Relaxed structures: Ge5Si

A uniaxial stress strained Ge5Si along [0001]. Positive strain is tensile. Indices refer to the conventional cell of the ordered crystal (P3m1). On the cubic axes of the simpler crystal in which Si and Ge aren't told apart, [0001] is of the type <111>. The atoms and the rest of the lattice relaxed, so that the only stress is the imposed one.

Ge5Si (P3m1), relaxed in r2SCAN-L (VASP):
{"group": "P3m1", "cell": {"a": 3.998, "c": 9.771}, "sites": [["Ge", "1a", 0, 0, 0.6703], ["Ge", "1b", "1/3", "2/3", 0.2489], ["Ge", "1b", "1/3", "2/3", 0.9957], ["Ge", "1c", "2/3", "1/3", 0.3337], ["Ge", "1c", "2/3", "1/3", 0.5848], ["Si", "1a", 0, 0, 0.9167]]}

Ge5Si (P3m1), -0.8% uniaxial strain along [0001], relaxed in r2SCAN (VASP):
{"group": "P3m1", "cell": {"a": 3.986, "c": 9.666}, "sites": [["Ge", "1a", 0, 0, 0.6701], ["Ge", "1b", "1/3", "2/3", 0.2488], ["Ge", "1b", "1/3", "2/3", 0.9955], ["Ge", "1c", "2/3", "1/3", 0.333], ["Ge", "1c", "2/3", "1/3", 0.5855], ["Si", "1a", 0, 0, 0.9171]]}

Ge5Si (P3m1), -0.8% uniaxial strain along [0001], relaxed in PBEsol (Quantum ESPRESSO):
{"group": "P3m1", "cell": {"a": 3.985, "c": 9.656}, "sites": [["Ge", "1a", 0, 0, 0.6701], ["Ge", "1b", "1/3", "2/3", 0.2488], ["Ge", "1b", "1/3", "2/3", 0.9954], ["Ge", "1c", "2/3", "1/3", 0.333], ["Ge", "1c", "2/3", "1/3", 0.5856], ["Si", "1a", 0, 0, 0.9172]]}

Ge5Si (P3m1), -0.8% uniaxial strain along [0001], relaxed in r2SCAN-L (VASP):
{"group": "P3m1", "cell": {"a": 3.997, "c": 9.693}, "sites": [["Ge", "1a", 0, 0, 0.67], ["Ge", "1b", "1/3", "2/3", 0.2491], ["Ge", "1b", "1/3", "2/3", 0.9952], ["Ge", "1c", "2/3", "1/3", 0.3334], ["Ge", "1c", "2/3", "1/3", 0.5853], ["Si", "1a", 0, 0, 0.917]]}

Ge5Si (P3m1), +0.8% uniaxial strain along [0001], relaxed in r2SCAN (VASP):
{"group": "P3m1", "cell": {"a": 3.977, "c": 9.822}, "sites": [["Ge", "1a", 0, 0, 0.6709], ["Ge", "1b", "1/3", "2/3", 0.2481], ["Ge", "1b", "1/3", "2/3", 0.9963], ["Ge", "1c", "2/3", "1/3", 0.3338], ["Ge", "1c", "2/3", "1/3", 0.5847], ["Si", "1a", 0, 0, 0.9163]]}

Ge5Si (P3m1), +0.8% uniaxial strain along [0001], relaxed in PBEsol (Quantum ESPRESSO):
{"group": "P3m1", "cell": {"a": 3.975, "c": 9.812}, "sites": [["Ge", "1a", 0, 0, 0.6709], ["Ge", "1b", "1/3", "2/3", 0.248], ["Ge", "1b", "1/3", "2/3", 0.9962], ["Ge", "1c", "2/3", "1/3", 0.3338], ["Ge", "1c", "2/3", "1/3", 0.5847], ["Si", "1a", 0, 0, 0.9164]]}

Ge5Si (P3m1), +0.8% uniaxial strain along [0001], relaxed in r2SCAN-L (VASP):
{"group": "P3m1", "cell": {"a": 4.0, "c": 9.85}, "sites": [["Ge", "1a", 0, 0, 0.6705], ["Ge", "1b", "1/3", "2/3", 0.2487], ["Ge", "1b", "1/3", "2/3", 0.9962], ["Ge", "1c", "2/3", "1/3", 0.3338], ["Ge", "1c", "2/3", "1/3", 0.5845], ["Si", "1a", 0, 0, 0.9163]]}

Ge5Si (P3m1), +1.6% uniaxial strain along [0001], relaxed in r2SCAN (VASP):
{"group": "P3m1", "cell": {"a": 3.973, "c": 9.9}, "sites": [["Ge", "1a", 0, 0, 0.6712], ["Ge", "1b", "1/3", "2/3", 0.2478], ["Ge", "1b", "1/3", "2/3", 0.9966], ["Ge", "1c", "2/3", "1/3", 0.3341], ["Ge", "1c", "2/3", "1/3", 0.5844], ["Si", "1a", 0, 0, 0.916]]}

Ge5Si (P3m1), +1.6% uniaxial strain along [0001], relaxed in PBEsol (Quantum ESPRESSO):
{"group": "P3m1", "cell": {"a": 3.97, "c": 9.89}, "sites": [["Ge", "1a", 0, 0, 0.6713], ["Ge", "1b", "1/3", "2/3", 0.2477], ["Ge", "1b", "1/3", "2/3", 0.9965], ["Ge", "1c", "2/3", "1/3", 0.3341], ["Ge", "1c", "2/3", "1/3", 0.5844], ["Si", "1a", 0, 0, 0.916]]}

Ge5Si (P3m1), +1.6% uniaxial strain along [0001], relaxed in r2SCAN-L (VASP):
{"group": "P3m1", "cell": {"a": 3.999, "c": 9.928}, "sites": [["Ge", "1a", 0, 0, 0.671], ["Ge", "1b", "1/3", "2/3", 0.2482], ["Ge", "1b", "1/3", "2/3", 0.9964], ["Ge", "1c", "2/3", "1/3", 0.3339], ["Ge", "1c", "2/3", "1/3", 0.5844], ["Si", "1a", 0, 0, 0.916]]}

Ge5Si (P3m1), +1.6% uniaxial strain along [0001], other dimensions held, relaxed in r2SCAN (VASP):
{"group": "P3m1", "cell": {"a": 3.981, "c": 9.9}, "sites": [["Ge", "1a", 0, 0, 0.6711], ["Ge", "1b", "1/3", "2/3", 0.2479], ["Ge", "1b", "1/3", "2/3", 0.9965], ["Ge", "1c", "2/3", "1/3", 0.334], ["Ge", "1c", "2/3", "1/3", 0.5845], ["Si", "1a", 0, 0, 0.916]]}

Ge5Si (P3m1), +1.6% uniaxial strain along [0001], other dimensions held, relaxed in PBEsol (Quantum ESPRESSO):
{"group": "P3m1", "cell": {"a": 3.98, "c": 9.89}, "sites": [["Ge", "1a", 0, 0, 0.6712], ["Ge", "1b", "1/3", "2/3", 0.2478], ["Ge", "1b", "1/3", "2/3", 0.9964], ["Ge", "1c", "2/3", "1/3", 0.334], ["Ge", "1c", "2/3", "1/3", 0.5845], ["Si", "1a", 0, 0, 0.9161]]}

Ge5Si (P3m1), +1.6% uniaxial strain along [0001], other dimensions held, relaxed in r2SCAN-L (VASP):
{"group": "P3m1", "cell": {"a": 3.998, "c": 9.928}, "sites": [["Ge", "1a", 0, 0, 0.6711], ["Ge", "1b", "1/3", "2/3", 0.2482], ["Ge", "1b", "1/3", "2/3", 0.9964], ["Ge", "1c", "2/3", "1/3", 0.3339], ["Ge", "1c", "2/3", "1/3", 0.5844], ["Si", "1a", 0, 0, 0.916]]}
